Relaxed structures: FePtNi2

Films of FePtNi2 with (110) faces were cut to different thicknesses. Each has the bulk's composition, and bare surfaces. Indices refer to the conventional cell of the ordered crystal (Pmmm). On the tetragonal axes of the simpler crystal in which Fe and Pt aren't told apart, (110) is of the type {101}. The in-plane lattice was held at the bulk's, and all atoms relaxed.

The (110) surface of FePtNi2 (Pmmm), 4.2 Å film, spin-polarized, relaxed in PBEsol (GPAW):
8
Lattice="4.3781 0 0 0 5.235 0 0 0 15.0907" pbc="T T F"
Pt 1.545 0 6.446
Fe 1.529 2.618 6.533
Ni 3.729 1.36 6.592
Ni 3.729 3.875 6.592
Ni 0.913 1.36 8.499
Ni 0.913 3.875 8.499
Pt 3.097 0 8.644
Fe 3.113 2.618 8.557
